Computed properties of Cs3RbI4 (Cmmm)

This crystal was built from Cs3RbBr4 (Cmmm) by replacing Br by I.

Method
We optimised the atoms and lattice with plane-wave r2SCAN in our DFT code, keeping the symmetry. We then ran the hybrid HSE06 (our DFT code) on the result. For comparison we relaxed it with PBEsol (our DFT code) and the machine-learned potential PET-OMat-S.

Computing times, on virtual CPUs of a shared Intel Xeon server
Method | k-points | One run
r2SCAN (our DFT code) | 3×3×6 | 3.8 min on 1 CPU
PBEsol (our DFT code) | 3×3×6 | 2 min on 1 CPU
SCAN (VASP) | 3×3×6 | not given
MS1 (VASP) | 3×3×6 | not given
DD-r2SCANH (VASP) | 2×2×3 | not given
HSE06 (our DFT code) | 2×2×3 | 2.6 min on 1 CPU
PET-OMat-S | n/a | under 1 s on 1 CPU
One run is the wall time to compute the 8-atom cell from scratch, at fixed geometry with those k-points, plus any analysis of its bands, orbitals and charges, which differs between methods. One run of DD-r2SCANH (VASP) leaves out the run for its permittivity.

Spin-orbit coupling is left out of the properties listed below, though the crystal holds I. The formation energy's elemental references include the I2 molecule.

Structure
data_Cs3RbI4
_symmetry_space_group_name_H-M 'Cmmm'
_symmetry_Int_Tables_number 65
_cell_length_a 10.891
_cell_length_b 15.39
_cell_length_c 5.438
_cell_angle_alpha 90
_cell_angle_beta 90
_cell_angle_gamma 90
loop_
_atom_site_label
_atom_site_fract_x
_atom_site_fract_y
_atom_site_fract_z
I1 0.2594 0 0.5
I2 0 0.2549 0
Rb1 0 0.5 0
Cs1 0 0 0
Cs2 0.25 0.25 0.5

Cs has 6 I at 3.85 to 3.92 Å; Rb has 6 I at 3.77 to 3.78 Å.

Properties
Band gap (eV): r2SCAN gives 4.44, HSE06 gives 4.85, PBEsol gives 3.86
Formation energy (eV/atom): r2SCAN gives −1.883, PBEsol gives −1.689, PET-OMat-S gives −1.657
Volume per atom (Å³): r2SCAN gives 56.96, PBEsol gives 53.93, PET-OMat-S gives 58.72
Bulk modulus (GPa): PBEsol gives 10, PET-OMat-S gives 8
Harmonic-mean electron mass (m_e): r2SCAN gives 0.357, PBEsol gives 0.334
Harmonic-mean hole mass (m_e): r2SCAN gives 1.31, PBEsol gives 1.11

In r2SCAN the gap is direct; the valence edge is mainly I p; the conduction edge is mainly Cs s. The hybrid DD-r2SCANH in the program VASP disagrees on the band gap, giving 6.51 eV.

Stability
At 0 K, r2SCAN finds a vibration that is very soft or unstable.